Relaxed structures: NaAuTe

In NaAuTe, every Te atom was replaced by S or Se. Each began in the structure of NaAuTe, and the atoms and the lattice relaxed within its symmetry.

NaAuS (P63/mmc), relaxed in LDA (GPAW):
{"group": "P6_3/mmc", "cell": {"a": 4.182, "c": 7.782}, "sites": [["Au", "2c", "1/3", "2/3", 0.25], ["Na", "2a", 0, 0, 0], ["S", "2d", "1/3", "2/3", 0.75]]}

NaAuS (P63/mmc), relaxed in r2SCAN (GPAW):
{"group": "P6_3/mmc", "cell": {"a": 4.257, "c": 7.982}, "sites": [["Au", "2c", "1/3", "2/3", 0.25], ["Na", "2a", 0, 0, 0], ["S", "2d", "1/3", "2/3", 0.75]]}

NaAuSe (P63/mmc), relaxed in LDA (GPAW):
{"group": "P6_3/mmc", "cell": {"a": 4.363, "c": 7.834}, "sites": [["Au", "2c", "1/3", "2/3", 0.25], ["Na", "2a", 0, 0, 0], ["Se", "2d", "1/3", "2/3", 0.75]]}

NaAuSe (P63/mmc), relaxed in r2SCAN (GPAW):
{"group": "P6_3/mmc", "cell": {"a": 4.436, "c": 8.098}, "sites": [["Au", "2c", "1/3", "2/3", 0.25], ["Na", "2a", 0, 0, 0], ["Se", "2d", "1/3", "2/3", 0.75]]}

NaAuSe (P63/mmc), held on the lattice of NaAuTe, relaxed in PBEsol (Quantum ESPRESSO):
{"group": "P6_3/mmc", "cell": {"a": 4.651, "c": 8.386}, "sites": [["Au", "2c", "1/3", "2/3", 0.25], ["Na", "2a", 0, 0, 0], ["Se", "2d", "1/3", "2/3", 0.75]]}

NaAuSe (P63/mmc), held on the lattice of NaAuTe, relaxed in LDA (GPAW):
{"group": "P6_3/mmc", "cell": {"a": 4.589, "c": 8.13}, "sites": [["Au", "2c", "1/3", "2/3", 0.25], ["Na", "2a", 0, 0, 0], ["Se", "2d", "1/3", "2/3", 0.75]]}

NaAuSe (P63/mmc), held on the lattice of NaAuTe, relaxed in r2SCAN (GPAW):
{"group": "P6_3/mmc", "cell": {"a": 4.667, "c": 8.486}, "sites": [["Au", "2c", "1/3", "2/3", 0.25], ["Na", "2a", 0, 0, 0], ["Se", "2d", "1/3", "2/3", 0.75]]}
